Crystal record: Sr9Sn3O2 (P-3m1)

The starting structure is a calculated one from the Alexandria database (agm005608939).

We optimised the atoms and lattice with plane-wave HSE06 in our DFT code, keeping the symmetry. For comparison we relaxed it with r2SCAN (our DFT code), the machine-learned potential MACE-MPA-0 and PBEsol (our DFT code).

Computing times, on virtual CPUs of a shared AMD EPYC server
Method | k-points | One run
HSE06 (our DFT code) | 4×4×3 | 59 s on 4 CPUs
HSE06 (VASP) | 2×2×2 | not given
PBEsol (our DFT code) | 4×4×3 | 29 s on 1 CPU
r2SCAN (our DFT code) | 4×4×3 | 45 s on 1 CPU
r2SCAN (our DFT code, second run) | 4×4×3 | 45 s on 1 CPU
B3LYP (our DFT code) | 2×2×2 | 76 s on 1 CPU
MACE-MPA-0 | n/a | under 1 s on 1 CPU
One run is the wall time to compute the 14-atom cell from scratch, at fixed geometry with those k-points, plus any analysis of its bands, orbitals and charges, which differs between methods. Semilocal runs correct the energies, forces and stresses of HSE06 (VASP) and B3LYP (our DFT code) for a coarse k-mesh, and a single run's time leaves them out.

Property | Method and value
Formation energy (eV/atom) | HSE06 gives −1.222, r2SCAN gives −1.331, MACE-MPA-0 gives −1.205, PBEsol gives −1.229
Bulk modulus (GPa) | MACE-MPA-0 gives 36, PBEsol gives 38
Shear modulus (GPa) | MACE-MPA-0 gives 27, PBEsol gives 31

At 0 K, PBEsol finds no imaginary vibration at the zone centre, though MACE-MPA-0 finds a vibration that is very soft or unstable.

data_Sr9Sn3O2
_symmetry_space_group_name_H-M 'P-3m1'
_symmetry_Int_Tables_number 164
_cell_length_a 7.392
_cell_length_b 7.392
_cell_length_c 9.06
_cell_angle_alpha 90
_cell_angle_beta 90
_cell_angle_gamma 120
loop_
_atom_site_label
_atom_site_fract_x
_atom_site_fract_y
_atom_site_fract_z
O1 0.3333 0.6667 0.163
Sr1 0 0.5 0
Sr2 0.1711 0.3421 0.3268
Sn1 0 0 0
Sn2 0.6667 0.3333 0.3319